Computed properties of ScBi2SbTe6 (R3m)

The starting structure is that of Bi2Te3 (R-3m), with 1/4 of the Bi replaced by Sb and 1/4 of the Bi replaced by Sc in one ordered arrangement.

PBE+D3(BJ): plane-wave DFT (VASP), gave the structure
PET-MAD-S 1.6+D3(BJ): machine-learned potential, relaxed for itself
r2SCAN+rVV10: meta-GGA DFT (VASP), at the PBE+D3(BJ) geometry

Computing times, on virtual CPUs of a shared server
Method | k-points | One run
PBE+D3(BJ) (VASP) | 6×6×6 | 3.5 min on 4 CPUs
r2SCAN+rVV10 (VASP) | 6×6×6 | 12 min on 6 CPUs
PET-MAD-S 1.6+D3(BJ) | n/a | under 1 s on 1 CPU
One run is the wall time to compute the 10-atom cell from scratch, at fixed geometry with those k-points, plus any analysis of its bands, orbitals and charges, which differs between methods.

Spin-orbit coupling is left out of the properties listed below, though the crystal holds Bi and Te.

The crystal is trigonal (R3m). Its primitive cell in extended XYZ format, in Å:
10
Lattice="2.1342 -3.6966 0 -2.1342 -3.6966 -0.0001 -0.0004 2.4642 -20.2008" pbc="T T T"
Sc 0 -4.929 -8.082
Sb 0 -4.929 -2.082
Te 0 -2.465 -16.433
Te 0 0 -0.077
Te 0 -4.929 -13.773
Te 0 0 -6.596
Te 0 -2.465 -9.829
Te 0 -2.464 -3.763
Bi 0 0 -12.019
Bi 0 0 -18.251

At 0 K, PET-MAD-S 1.6+D3(BJ) finds no imaginary vibration in a supercell of 40 atoms.

Property | Method and value
Band gap (eV) | PBE+D3(BJ) gives 0.45, r2SCAN+rVV10 gives 0.62
Formation energy (eV/atom) | PBE+D3(BJ) gives −0.433, PET-MAD-S 1.6+D3(BJ) gives −0.535
Volume per atom (Å³) | PBE+D3(BJ) gives 31.87, PET-MAD-S 1.6+D3(BJ) gives 33.00
Bulk modulus (GPa) | PET-MAD-S 1.6+D3(BJ) gives 31

In PBE+D3(BJ) the gap is direct; the valence edge is mainly Te p; the conduction edge is mainly Bi p, Te s and Sb p.